Monoclinic In8TeS2Se5 from first principles

The starting structure is that of InSe (R3m), with 1/4 of the Se replaced by S and 1/8 of the Se replaced by Te in one ordered arrangement.

Structure relaxed by HSE06+D3 in the program VASP. Relaxed separately: r2SCAN+D3(BJ) (our DFT code) and the machine-learned potential MACE-MPA-0+D3(BJ).

Computing times, on virtual CPUs of a shared Intel Xeon server
Method | k-points | One run
HSE06+D3 (VASP) | 2×3×1 | not given
r2SCAN+D3(BJ) (our DFT code) | 3×6×2 | 2.7 min on 2 CPUs
r2SCAN+D4 (our DFT code) | 3×6×2 | 92 s on 2 CPUs
HISS (our DFT code) | 2×5×2 | 2.6 min on 4 CPUs
MACE-MPA-0+D3(BJ) | n/a | under 1 s on 1 CPU
One run is the wall time to compute the 16-atom cell from scratch, at fixed geometry with those k-points, plus any analysis of its bands, orbitals and charges, which differs between methods. Semilocal runs correct the energies, forces and stresses of HSE06+D3 (VASP) and HISS (our DFT code) for a coarse k-mesh, and a single run's time leaves them out.

Spin-orbit coupling is left out of the properties listed below, though the crystal holds Te. The formation energy's elemental references include the S8 molecule. HSE06+D3 (VASP): In tests on layered crystals, this functional mostly had a layer's own lattice within 1%, but put the layers 2 to 3% too far apart. The HSE06+D3 k-mesh is coarse, which can put its gap about 0.1 eV off.

The crystal is monoclinic (Pm). Its primitive cell in POSCAR format:
In8TeS2Se5
1.0
9.7185 0 -0.0647
0 4.0278 0
-3.1698 0 12.3384
S Se In Te
2 5 8 1
Direct
0.1146 0.5 0.565
0.9986 0.5 0.8864
0.3404 0 0.8183
0.2579 0 0.1186
0.8497 0 0.327
0.51 0.5 0.3668
0.5911 0.5 0.0754
0.7732 0 0.1119
0.9909 0 0.0055
0.2799 0 0.604
0.4987 0 0.4985
0.5228 0.5 0.8604
0.7497 0.5 0.7634
0.0316 0.5 0.36
0.2449 0.5 0.2495
0.7845 0 0.6202

Property | HSE06+D3 | r2SCAN+D3(BJ) | MACE-MPA-0+D3(BJ)
Band gap (eV) | 1.30 | 0.91 | n/a
Formation energy (eV/atom) | n/a | −0.655 | −0.493
Volume per atom (Å³) | 30.13 | 29.63 | 29.94
Bulk modulus (GPa) | n/a | n/a | 25
Harmonic-mean electron mass (m_e) | n/a | 0.131 | n/a

rVV10 in our DFT code disagrees on the band gap, giving 0.06 eV. Local-orbital LDA in the program CP2K disagrees on the band gap, giving 0.31 eV.

At 0 K, rVV10 in our DFT code finds no imaginary vibration at the zone centre.